Relaxed structures: WSe3

The crystal structure of WSe3 was changed from P4/mbm to Pm-3m or P-421m. The composition was held, and the atoms and the lattice relaxed within each structure's symmetry.

WSe3 (P4/mbm), relaxed in rev-vdW-DF2 (VASP):
{"group": "P4/mbm", "cell": {"a": 11.98, "c": 3.881}, "sites": [["Se", "4h", 0.1316, 0.3684, 0.5], ["Se", "8i", 0.0935, 0.8083, 0], ["W", "4g", 0.219, 0.281, 0]]}

WSe3 (Pm-3m), unstable to distortion according to a learned potential, relaxed in rev-vdW-DF2 (VASP):
{"group": "Pm-3m", "cell": {"a": 4.925}, "sites": [["Se", "3d", 0, 0, 0.5], ["W", "1a", 0, 0, 0]]}

WSe3 (P-421m), unstable to distortion according to a learned potential, relaxed in rev-vdW-DF2 (VASP):
{"group": "P-42_1m", "cell": {"a": 9.8, "c": 4.986}, "sites": [["Se", "4e", 0.2415, 0.7415, 0.5279], ["Se", "8f", 0.0086, 0.7495, 0.9876], ["W", "4e", 0.2321, 0.2679, 0.9406]]}
